Crystal record: NbScSe2 (P-6m2)

NbScSe2 was built from NbInSe2 (P-6m2) by replacing In by Sc.

The geometry is from PBEsol (VASP, 450 eV cutoff) under symmetry constraints. Values from the machine-learned potential PET-OMAD-S follow a separate relaxation.

Computing times, on virtual CPUs of a shared server
Method | k-points | One run
PBEsol (VASP) | 14×14×5 | 2.4 min on 1 CPU
PET-OMAD-S | n/a | under 1 s on 1 CPU
One run is the wall time to compute the 4-atom cell from scratch, at fixed geometry with those k-points, plus any analysis of its bands, orbitals and charges, which differs between methods.

A machine-learned potential finds that this structure, once disturbed, distorts and gains at least 310 meV per atom.

Property | PBEsol | PET-OMAD-S
Formation energy (eV/atom) | −0.800 | −0.812
Volume per atom (Å³) | 21.77 | 21.72

It has no band gap in PBEsol. Local-orbital BLYP in the program SIESTA disagrees on the volume per atom, giving 24.34 Å³.

At 0 K, PET-OMAD-S finds it unstable, with imaginary vibration at the zone centre (down to 52i cm⁻¹).

data_NbScSe2
_symmetry_space_group_name_H-M 'P-6m2'
_symmetry_Int_Tables_number 187
_cell_length_a 3.412
_cell_length_b 3.412
_cell_length_c 8.636
_cell_angle_alpha 90
_cell_angle_beta 90
_cell_angle_gamma 120
loop_
_atom_site_label
_atom_site_fract_x
_atom_site_fract_y
_atom_site_fract_z
Se1 0.6667 0.3333 0.3067
Nb1 0 0 0.5
Sc1 0.6667 0.3333 0

Nb has 6 Se at 2.58 Å.